Relaxed structures: Sr3InO

Films of Sr3InO were cut with (10-10) or (11-20) faces. Each has the bulk's composition, and bare surfaces. Indices refer to the conventional cell of the ordered crystal (P63/mmc). The in-plane lattice was held at the bulk's, and all atoms relaxed.

Sr3InO (P63/mmc), relaxed in PBEsol (VASP):
{"group": "P6_3/mmc", "cell": {"a": 7.288, "c": 6.138}, "sites": [["In", "2c", "1/3", "2/3", 0.25], ["O", "2a", 0, 0, 0], ["Sr", "6h", 0.1595, 0.3191, 0.75]]}

The (10-10) surface of Sr3InO (P63/mmc), 12.6 Å film, relaxed in r2SCAN (VASP):
20
Lattice="7.369 0 0 0 6.2023 0 0 0 23.5191" pbc="T T F"
Sr 3.684 4.652 6.538
In 0 4.652 6.823
Sr 1.848 1.551 7.61
Sr 5.521 1.551 7.61
O 3.684 0.015 8.518
O 3.684 3.086 8.518
Sr 1.955 4.652 9.617
Sr 5.414 4.652 9.617
Sr 3.684 1.551 10.603
In 0 1.551 10.685
In 3.684 4.652 12.834
Sr 0 4.652 12.916
Sr 1.729 1.551 13.902
Sr 5.64 1.551 13.902
O 0 3.116 15.001
O 0 6.187 15.001
Sr 1.836 4.652 15.909
Sr 5.533 4.652 15.909
In 3.684 1.551 16.696
Sr 0 1.551 16.981

The (10-10) surface of Sr3InO (P63/mmc), 12.6 Å film, relaxed in PBEsol (VASP):
20
Lattice="7.2878 0 0 0 6.1377 0 0 0 23.5191" pbc="T T F"
Sr 3.644 4.603 6.592
In 0 4.603 6.905
Sr 1.829 1.534 7.642
Sr 5.458 1.534 7.642
O 3.644 0.016 8.553
O 3.644 3.053 8.553
Sr 1.928 4.603 9.652
Sr 5.359 4.603 9.652
Sr 3.644 1.534 10.616
In 0 1.534 10.694
In 3.644 4.603 12.825
Sr 0 4.603 12.903
Sr 1.715 1.534 13.867
Sr 5.572 1.534 13.867
O 0 3.084 14.967
O 0 6.122 14.967
Sr 1.815 4.603 15.878
Sr 5.473 4.603 15.878
In 3.644 1.534 16.614
Sr 0 1.534 16.927

The (11-20) surface of Sr3InO (P63/mmc), 10.9 Å film, relaxed in r2SCAN (VASP):
30
Lattice="12.7634 0 0 0 6.2023 0 0 0 23.7757" pbc="T T F"
Sr 5.249 1.551 6.508
Sr 7.514 4.652 6.508
O 6.382 0 8.113
O 6.382 3.101 8.113
Sr 8.48 1.551 8.272
Sr 4.283 4.652 8.272
In 2.379 1.551 8.535
In 10.384 4.652 8.535
Sr 5.417 1.551 9.986
Sr 7.346 4.652 9.986
Sr 11.793 1.551 10.069
Sr 0.97 4.652 10.069
O 0 0 11.888
Sr 1.986 1.551 11.888
In 8.541 1.551 11.888
O 0 3.101 11.888
In 4.222 4.652 11.888
Sr 10.777 4.652 11.888
Sr 11.793 1.551 13.707
Sr 0.97 4.652 13.707
Sr 5.417 1.551 13.79
Sr 7.346 4.652 13.79
In 2.379 1.551 15.241
In 10.384 4.652 15.241
Sr 8.48 1.551 15.504
Sr 4.283 4.652 15.504
O 6.382 0 15.663
O 6.382 3.101 15.663
Sr 5.249 1.551 17.268
Sr 7.514 4.652 17.268

The (11-20) surface of Sr3InO (P63/mmc), 10.9 Å film, relaxed in PBEsol (VASP):
30
Lattice="12.6228 0 0 0 6.1377 0 0 0 23.7757" pbc="T T F"
Sr 5.191 1.534 6.564
Sr 7.432 4.603 6.564
O 6.311 0 8.147
O 6.311 3.069 8.147
Sr 8.391 1.534 8.318
Sr 4.232 4.603 8.318
In 2.363 1.534 8.578
In 10.259 4.603 8.578
Sr 5.359 1.534 10.018
Sr 7.264 4.603 10.018
Sr 11.666 1.534 10.089
Sr 0.957 4.603 10.089
O 0 0 11.888
Sr 1.986 1.534 11.888
In 8.46 1.534 11.888
O 0 3.069 11.888
In 4.162 4.603 11.888
Sr 10.637 4.603 11.888
Sr 11.666 1.534 13.687
Sr 0.957 4.603 13.687
Sr 5.359 1.534 13.758
Sr 7.264 4.603 13.758
In 2.363 1.534 15.198
In 10.259 4.603 15.198
Sr 8.391 1.534 15.458
Sr 4.232 4.603 15.458
O 6.311 0 15.628
O 6.311 3.069 15.628
Sr 5.191 1.534 17.212
Sr 7.432 4.603 17.212
